Relaxed structures: TaCrAlC

The outermost plane of Al on both faces of a (10-10) film of TaCrAlC was replaced by Si, Ti or Zr. The film has 24 atoms in its cell. They relaxed, at the in-plane lattice that an earlier step gave it.

A (10-10) film of TaCrAlC, about 8 Å thick (on the ordered crystal's own axes), spin-polarized, relaxed in PBEsol:
24
Lattice="2.9705 0 0 0 13.1334 0 0 0 19.8603" pbc="T T F"
Al 0 10.71 6.604
Ta 0 6.35 6.729
Cr 0 2.655 6.776
C 1.485 1.479 7.139
C 1.485 7.678 7.363
Ta 0 0.14 7.926
Cr 0 8.637 8.243
Al 0 4.355 8.515
Al 1.485 10.845 8.901
Cr 1.485 2.311 9.075
Ta 1.485 6.55 9.292
C 0 1.278 9.78
C 0 7.844 10.08
Ta 1.485 13.117 10.568
Cr 1.485 8.878 10.785
Al 1.485 4.278 10.959
Al 0 10.921 11.345
Cr 0 2.07 11.617
Ta 0 6.706 11.935
C 1.485 1.111 12.497
C 1.485 8.045 12.722
Cr 0 9.222 13.084
Ta 0 12.917 13.131
Al 0 4.143 13.256

A (10-10) film of TaCrAlC, about 8 Å thick (on the ordered crystal's own axes), with Si for the outermost Al, spin-polarized, relaxed in PBEsol:
24
Lattice="2.9705 0 0 0 13.1334 0 0 0 19.6522" pbc="T T F"
Cr 0 2.54 6.645
Ta 0 6.416 6.56
Si 0 10.775 6.846
C 1.485 1.381 7.042
C 1.485 7.734 7.205
Ta 0 0.067 7.879
Cr 0 8.668 8.088
Al 0 4.361 8.278
Cr 1.485 2.301 8.948
Al 1.485 10.859 8.933
Ta 1.485 6.586 9.122
C 0 1.299 9.715
C 0 7.865 9.938
Ta 1.485 0.019 10.53
Al 1.485 4.292 10.719
Cr 1.485 8.868 10.705
Al 0 10.928 11.374
Cr 0 2.101 11.564
Ta 0 6.633 11.774
C 1.485 1.168 12.447
C 1.485 7.947 12.61
Si 0 4.208 12.806
Cr 0 9.106 13.007
Ta 0 12.983 13.092

A (10-10) film of TaCrAlC, about 8 Å thick (on the ordered crystal's own axes), with Ti for the outermost Al, spin-polarized, relaxed in PBEsol (doubtful):
24
Lattice="2.9705 0 0 0 13.1334 0 0 0 19.6522" pbc="T T F"
Cr 0 2.327 6.479
Ta 0 7.025 6.65
Ti 0 9.898 6.696
C 1.485 1.132 6.806
C 1.485 8.33 7.457
Ta 0 12.99 7.706
Al 0 4.502 7.97
Cr 1.485 2.261 8.603
Cr 0 8.873 8.731
Al 1.485 10.912 9.078
Ta 1.485 6.697 9.158
C 0 1.173 9.346
C 0 7.739 10.306
Ta 1.485 0.13 10.494
Al 1.485 4.346 10.574
Cr 0 2.306 10.922
Cr 1.485 8.828 11.05
Al 0 11.069 11.682
Ta 0 6.423 11.946
C 1.485 1.763 12.195
C 1.485 7.698 12.846
Ta 0 0.458 13.002
Ti 0 3.331 12.957
Cr 0 8.894 13.173

A (10-10) film of TaCrAlC, about 8 Å thick (on the ordered crystal's own axes), with Zr for the outermost Al, spin-polarized, relaxed in PBEsol:
24
Lattice="2.9705 0 0 0 13.1334 0 0 0 19.6522" pbc="T T F"
Cr 0 2.384 6.503
Zr 0 9.948 6.493
Ta 0 6.959 6.636
C 1.485 1.192 6.821
C 1.485 8.227 7.461
Ta 0 13.037 7.698
Al 0 4.491 8.03
Cr 1.485 2.276 8.646
Cr 0 8.845 8.686
Al 1.485 10.908 9.016
Ta 1.485 6.665 9.181
C 0 1.188 9.373
C 0 7.755 10.279
Ta 1.485 0.098 10.471
Al 1.485 4.341 10.636
Cr 0 2.278 10.966
Cr 1.485 8.842 11.006
Al 0 11.058 11.622
Ta 0 6.471 11.954
C 1.485 1.66 12.191
C 1.485 7.759 12.831
Ta 0 0.393 13.016
Cr 0 8.95 13.149
Zr 0 3.382 13.16
